Relaxed structures: MnAu2Ga

In MnAu2Ga, every Ga atom was replaced by Al or In. Each began in the structure of MnAu2Ga, and the atoms and the lattice relaxed within its symmetry.

MnAu2Ga (Pmmm), spin-polarized, relaxed in r2SCAN (VASP):
{"group": "Pmmm", "cell": {"a": 3.535, "b": 4.288, "c": 4.363}, "sites": [["Au", "1d", 0.5, 0, 0.5], ["Au", "1f", 0.5, 0.5, 0], ["Ga", "1g", 0, 0.5, 0.5], ["Mn", "1a", 0, 0, 0]]}

MnAu2Al (Pmmm), spin-polarized, relaxed in r2SCAN (VASP):
{"group": "Pmmm", "cell": {"a": 3.3, "b": 4.406, "c": 4.452}, "sites": [["Al", "1g", 0, 0.5, 0.5], ["Au", "1d", 0.5, 0, 0.5], ["Au", "1f", 0.5, 0.5, 0], ["Mn", "1a", 0, 0, 0]]}

MnAu2In (Pmmm), spin-polarized, relaxed in r2SCAN (VASP):
{"group": "Pmmm", "cell": {"a": 3.59, "b": 4.466, "c": 4.53}, "sites": [["Au", "1d", 0.5, 0, 0.5], ["Au", "1f", 0.5, 0.5, 0], ["In", "1g", 0, 0.5, 0.5], ["Mn", "1a", 0, 0, 0]]}

MnAu2Al (Pmmm), held on the lattice of MnAu2Ga, spin-polarized, relaxed in PBEsol (our DFT code):
{"group": "Pmmm", "cell": {"a": 3.54, "b": 4.202, "c": 4.26}, "sites": [["Al", "1g", 0, 0.5, 0.5], ["Au", "1d", 0.5, 0, 0.5], ["Au", "1f", 0.5, 0.5, 0], ["Mn", "1a", 0, 0, 0]]}

MnAu2Al (Pmmm), held on the lattice of MnAu2Ga, spin-polarized, relaxed in r2SCAN (VASP):
{"group": "Pmmm", "cell": {"a": 3.534, "b": 4.288, "c": 4.364}, "sites": [["Al", "1g", 0, 0.5, 0.5], ["Au", "1d", 0.5, 0, 0.5], ["Au", "1f", 0.5, 0.5, 0], ["Mn", "1a", 0, 0, 0]]}
